Relaxed structures: MgHg4SeTe4

In MgHg4SeTe4, every Hg atom was replaced by Cd or Pb. Each began in the structure of MgHg4SeTe4, and the atoms and the lattice relaxed within its symmetry.

MgHg4SeTe4 (Imm2), relaxed in SCAN+rVV10 (VASP):
{"group": "Imm2", "cell": {"a": 4.535, "b": 4.538, "c": 31.456}, "sites": [["Hg", "2a", 0, 0, 0.0941], ["Hg", "2a", 0, 0, 0.3007], ["Hg", "2a", 0, 0, 0.697], ["Hg", "2a", 0, 0, 0.9043], ["Mg", "2a", 0, 0, 0.5067], ["Se", "2b", 0, 0.5, 0.0463], ["Te", "2b", 0, 0.5, 0.2484], ["Te", "2b", 0, 0.5, 0.4557], ["Te", "2b", 0, 0.5, 0.6448], ["Te", "2b", 0, 0.5, 0.852]]}

MgHg4SeTe4 (Imm2), relaxed in r2SCAN+SOC (our DFT code):
{"group": "Imm2", "cell": {"a": 4.574, "b": 4.58, "c": 31.893}, "sites": [["Hg", "2b", 0, 0.5, 0.0928], ["Hg", "2b", 0, 0.5, 0.3007], ["Hg", "2b", 0, 0.5, 0.6964], ["Hg", "2b", 0, 0.5, 0.9049], ["Mg", "2b", 0, 0.5, 0.5068], ["Se", "2a", 0, 0, 0.0464], ["Te", "2a", 0, 0, 0.2483], ["Te", "2a", 0, 0, 0.4568], ["Te", "2a", 0, 0, 0.6442], ["Te", "2a", 0, 0, 0.8525]]}

MgHg4SeTe4 (Imm2), relaxed in HISS (our DFT code):
{"group": "Imm2", "cell": {"a": 4.55, "b": 4.552, "c": 31.816}, "sites": [["Hg", "2a", 0, 0, 0.0955], ["Hg", "2a", 0, 0, 0.3033], ["Hg", "2a", 0, 0, 0.6993], ["Hg", "2a", 0, 0, 0.9068], ["Mg", "2a", 0, 0, 0.4933], ["Se", "2b", 0, 0.5, 0.4531], ["Te", "2b", 0, 0.5, 0.0438], ["Te", "2b", 0, 0.5, 0.2517], ["Te", "2b", 0, 0.5, 0.6477], ["Te", "2b", 0, 0.5, 0.8555]]}

MgCd4SeTe4 (Imm2), relaxed in r2SCAN (our DFT code):
{"group": "Imm2", "cell": {"a": 4.569, "b": 4.576, "c": 31.987}, "sites": [["Cd", "2a", 0, 0, 0.0922], ["Cd", "2a", 0, 0, 0.3006], ["Cd", "2a", 0, 0, 0.6962], ["Cd", "2a", 0, 0, 0.9049], ["Mg", "2a", 0, 0, 0.5069], ["Se", "2b", 0, 0.5, 0.0471], ["Te", "2b", 0, 0.5, 0.2483], ["Te", "2b", 0, 0.5, 0.4571], ["Te", "2b", 0, 0.5, 0.6441], ["Te", "2b", 0, 0.5, 0.8527]]}

MgCd4SeTe4 (Imm2), relaxed in PBEsol (our DFT code):
{"group": "Imm2", "cell": {"a": 4.535, "b": 4.537, "c": 31.663}, "sites": [["Cd", "2b", 0, 0.5, 0.0955], ["Cd", "2b", 0, 0.5, 0.3036], ["Cd", "2b", 0, 0.5, 0.6995], ["Cd", "2b", 0, 0.5, 0.9073], ["Mg", "2b", 0, 0.5, 0.4931], ["Se", "2a", 0, 0, 0.4523], ["Te", "2a", 0, 0, 0.0437], ["Te", "2a", 0, 0, 0.2517], ["Te", "2a", 0, 0, 0.6477], ["Te", "2a", 0, 0, 0.8556]]}

MgCd4SeTe4 (Imm2), relaxed in r2SCAN+SOC (our DFT code):
{"group": "Imm2", "cell": {"a": 4.568, "b": 4.575, "c": 31.99}, "sites": [["Cd", "2a", 0, 0, 0.0922], ["Cd", "2a", 0, 0, 0.3006], ["Cd", "2a", 0, 0, 0.6962], ["Cd", "2a", 0, 0, 0.9049], ["Mg", "2a", 0, 0, 0.5069], ["Se", "2b", 0, 0.5, 0.0471], ["Te", "2b", 0, 0.5, 0.2483], ["Te", "2b", 0, 0.5, 0.4571], ["Te", "2b", 0, 0.5, 0.6441], ["Te", "2b", 0, 0.5, 0.8527]]}

MgCd4SeTe4 (Imm2), relaxed in HISS (our DFT code):
{"group": "Imm2", "cell": {"a": 4.55, "b": 4.552, "c": 31.897}, "sites": [["Cd", "2b", 0, 0.5, 0.0926], ["Cd", "2b", 0, 0.5, 0.3005], ["Cd", "2b", 0, 0.5, 0.6964], ["Cd", "2b", 0, 0.5, 0.9047], ["Mg", "2b", 0, 0.5, 0.5068], ["Se", "2a", 0, 0, 0.0475], ["Te", "2a", 0, 0, 0.2483], ["Te", "2a", 0, 0, 0.4566], ["Te", "2a", 0, 0, 0.6443], ["Te", "2a", 0, 0, 0.8524]]}

MgCd4SeTe4 (Imm2), relaxed in LDA (CP2K):
{"group": "Imm2", "cell": {"a": 4.509, "b": 4.512, "c": 31.511}, "sites": [["Cd", "2b", 0, 0.5, 0.0959], ["Cd", "2b", 0, 0.5, 0.3035], ["Cd", "2b", 0, 0.5, 0.6996], ["Cd", "2b", 0, 0.5, 0.907], ["Mg", "2b", 0, 0.5, 0.4932], ["Se", "2a", 0, 0, 0.4518], ["Te", "2a", 0, 0, 0.0441], ["Te", "2a", 0, 0, 0.2516], ["Te", "2a", 0, 0, 0.6479], ["Te", "2a", 0, 0, 0.8553]]}

MgPb4SeTe4 (Imm2), held on the lattice of MgHg4SeTe4, relaxed in r2SCAN (our DFT code):
{"group": "Imm2", "cell": {"a": 4.585, "b": 4.595, "c": 31.98}, "sites": [["Mg", "2a", 0, 0, 0.511], ["Pb", "2a", 0, 0, 0.0783], ["Pb", "2a", 0, 0, 0.3044], ["Pb", "2a", 0, 0, 0.6914], ["Pb", "2a", 0, 0, 0.917], ["Se", "2b", 0, 0.5, 0.0316], ["Te", "2b", 0, 0.5, 0.2478], ["Te", "2b", 0, 0.5, 0.473], ["Te", "2b", 0, 0.5, 0.6346], ["Te", "2b", 0, 0.5, 0.861]]}

MgPb4SeTe4 (Imm2), held on the lattice of MgHg4SeTe4, relaxed in PBEsol (our DFT code):
{"group": "Imm2", "cell": {"a": 4.557, "b": 4.558, "c": 31.65}, "sites": [["Mg", "2a", 0, 0, 0.4868], ["Pb", "2a", 0, 0, 0.0821], ["Pb", "2a", 0, 0, 0.3092], ["Pb", "2a", 0, 0, 0.6954], ["Pb", "2a", 0, 0, 0.923], ["Se", "2b", 0, 0.5, 0.4699], ["Te", "2b", 0, 0.5, 0.0261], ["Te", "2b", 0, 0.5, 0.2525], ["Te", "2b", 0, 0.5, 0.6386], ["Te", "2b", 0, 0.5, 0.8664]]}

MgPb4SeTe4 (Imm2), held on the lattice of MgHg4SeTe4, relaxed in HISS (our DFT code):
{"group": "Imm2", "cell": {"a": 4.551, "b": 4.552, "c": 31.809}, "sites": [["Mg", "2b", 0, 0.5, 0.4889], ["Pb", "2b", 0, 0.5, 0.0831], ["Pb", "2b", 0, 0.5, 0.3085], ["Pb", "2b", 0, 0.5, 0.6956], ["Pb", "2b", 0, 0.5, 0.9215], ["Se", "2a", 0, 0, 0.4682], ["Te", "2a", 0, 0, 0.0273], ["Te", "2a", 0, 0, 0.2523], ["Te", "2a", 0, 0, 0.6393], ["Te", "2a", 0, 0, 0.8653]]}

MgPb4SeTe4 (Imm2), held on the lattice of MgHg4SeTe4, relaxed in LDA (CP2K):
{"group": "Imm2", "cell": {"a": 4.53, "b": 4.533, "c": 31.526}, "sites": [["Mg", "2a", 0, 0, 0.4894], ["Pb", "2a", 0, 0, 0.0846], ["Pb", "2a", 0, 0, 0.3081], ["Pb", "2a", 0, 0, 0.696], ["Pb", "2a", 0, 0, 0.9201], ["Se", "2b", 0, 0.5, 0.4658], ["Te", "2b", 0, 0.5, 0.0294], ["Te", "2b", 0, 0.5, 0.2522], ["Te", "2b", 0, 0.5, 0.6401], ["Te", "2b", 0, 0.5, 0.8645]]}
